Relaxed structures: GeSiO4

Biaxial strain was applied to GeSiO4 in the (001) plane. Positive strain is tensile. The atoms and the rest of the lattice relaxed, so that the only stress is the imposed one.

GeSiO4 (I41md), -1% biaxial strain in the (001) plane, relaxed in PBEsol (VASP):
{"group": "I4_1md", "cell": {"a": 6.035, "c": 5.609}, "sites": [["Ge", "4a", 0, 0, 0.75], ["O", "8b", 0, 0.3041, 0.2614], ["O", "8b", 0, 0.3076, 0.7383], ["Si", "4a", 0, 0, 0.2506]]}

GeSiO4 (I41md), -0.5% biaxial strain in the (001) plane, relaxed in PBEsol (VASP):
{"group": "I4_1md", "cell": {"a": 6.065, "c": 5.592}, "sites": [["Ge", "4a", 0, 0, 0.75], ["O", "8b", 0, 0.3046, 0.2614], ["O", "8b", 0, 0.3079, 0.7382], ["Si", "4a", 0, 0, 0.2507]]}

GeSiO4 (I41md), +0.5% biaxial strain in the (001) plane, relaxed in PBEsol (VASP):
{"group": "I4_1md", "cell": {"a": 6.126, "c": 5.561}, "sites": [["Ge", "4a", 0, 0, 0.7499], ["O", "8b", 0, 0.3056, 0.2615], ["O", "8b", 0, 0.3085, 0.7382], ["Si", "4a", 0, 0, 0.2507]]}

GeSiO4 (I41md), +1% biaxial strain in the (001) plane, relaxed in PBEsol (VASP):
{"group": "I4_1md", "cell": {"a": 6.157, "c": 5.546}, "sites": [["Ge", "4a", 0, 0, 0.7499], ["O", "8b", 0, 0.3062, 0.2616], ["O", "8b", 0, 0.3089, 0.7381], ["Si", "4a", 0, 0, 0.2507]]}

GeSiO4 (I41md), +1% biaxial strain in the (001) plane, other dimensions held, relaxed in PBEsol (VASP):
{"group": "I4_1md", "cell": {"a": 6.157, "c": 5.576}, "sites": [["Ge", "4a", 0, 0, 0.7498], ["O", "8b", 0, 0.3062, 0.2616], ["O", "8b", 0, 0.309, 0.7381], ["Si", "4a", 0, 0, 0.2507]]}
